AuGaTe2 (R-3m)

AuGaTe2 was modelled from AuInS2 (C2/m; itself made from MnS by substitution) by replacing In by Ga, then replacing S by Te.

Method
The geometry is from PBE (VASP, 450 eV cutoff) under symmetry constraints. Values from the machine-learned potential PET-OMat-S follow a separate relaxation.

Computing times, on virtual CPUs of a shared server
Method | k-points | One run
PBE (VASP) | 11×11×6 | 2.8 min on 1 CPU
r2SCAN (VASP) | 11×11×6 | 4.1 min on 4 CPUs
PET-OMat-S | n/a | under 1 s on 1 CPU
One run is the wall time to compute the 4-atom cell from scratch, at fixed geometry with those k-points, plus any analysis of its bands, orbitals and charges, which differs between methods.

A machine-learned potential finds that this structure, once disturbed, distorts and gains at least 80 meV per atom. The density of states is a broadened average over interpolated bands, and can be 20% or more from the value at the Fermi level itself. PBE: This metal's phonons change too much with the k-mesh or smearing to give. The Fermi velocity is from interpolated bands, which at times puts it 10 to 20% too low.

Structure
The crystal is trigonal (R-3m). Its primitive cell in JSON:
{"lattice_angstrom": [[3.5976, -2.0771, -0.0036], [3.5976, 2.0771, -0.0036], [-2.3917, 0.0, 6.6802]], "species": ["Te", "Te", "Ga", "Au"], "fractional": [[0.7511, 0.7511, 0.2533], [0.2489, 0.2489, 0.7467], [0.0, 0.0, 0.0], [0.5, 0.5, 0.5]]}

Properties
Formation energy (eV/atom): PBE gives −0.125, PET-OMat-S gives −0.132
Volume per atom (Å³): PBE gives 24.95, PET-OMat-S gives 25.09
Bulk modulus (GPa): PET-OMat-S gives 56
Density of states at E_F (states/eV per atom): PBE gives 0.53
Mean Fermi velocity (10⁵ m/s): PBE gives 8.1

It has no band gap in PBE, and the states at the Fermi level are mainly Te p and Au d.

Stability
At 0 K, PBE finds no imaginary vibration at the zone centre.